Computed properties of Na2Li2Cu2PAs (Pm)

This crystal was built from Na4Cu2PAs (Amm2; itself made from Na2CuAs by substitution) by replacing 50% of the Na by Li in an ordered pattern.

PBEsol: plane-wave DFT (GPAW), gave the structure
PET-MAD-S 1.6: machine-learned potential, relaxed for itself
r2SCAN: meta-GGA DFT (VASP), at the PBEsol geometry

Computing times, on virtual CPUs of a shared server
Method | k-points | One run
PBEsol (GPAW) | 7×7×7 | 3.8 min on 2 CPUs
r2SCAN (VASP) | 7×7×7 | not given
PET-MAD-S 1.6 | n/a | under 1 s on 1 CPU
One run is the wall time to compute the 8-atom cell from scratch, at fixed geometry with those k-points, plus any analysis of its bands, orbitals and charges, which differs between methods.

The formation energy's elemental references include orthorhombic P.

Band gap (eV): PBEsol gives 0.34, r2SCAN gives 0.61
Formation energy (eV/atom): PBEsol gives −0.386, PET-MAD-S 1.6 gives −0.494
Volume per atom (Å³): PBEsol gives 17.70, PET-MAD-S 1.6 gives 17.77
Bulk modulus (GPa): PET-MAD-S 1.6 gives 38
Harmonic-mean electron mass (m_e): PBEsol gives 0.390

In PBEsol the gap is indirect; the valence edge is mainly Cu d, As p and P p.

At 0 K, PET-MAD-S 1.6 finds no imaginary vibration in a supercell of 64 atoms. Its PBEsol energy of mixing from Na4Cu2PAs and Li4Cu2PAs in the Amm2 structure is +38 meV/atom.

The crystal is monoclinic (Pm). Its primitive cell in extended XYZ format, in Å:
8
Lattice="5.0575 0 0 0 4.1251 3.3972 0 -4.1216 3.3931" pbc="T T T"
Li 0 -2.692 2.391
Li 2.529 -2.661 4.339
Na 2.529 2.668 4.39
Na 0 2.686 2.372
P 2.529 -0.011 5.273
Cu 1.269 0.018 3.448
Cu 3.789 0.018 3.448
As 0 -0.011 1.498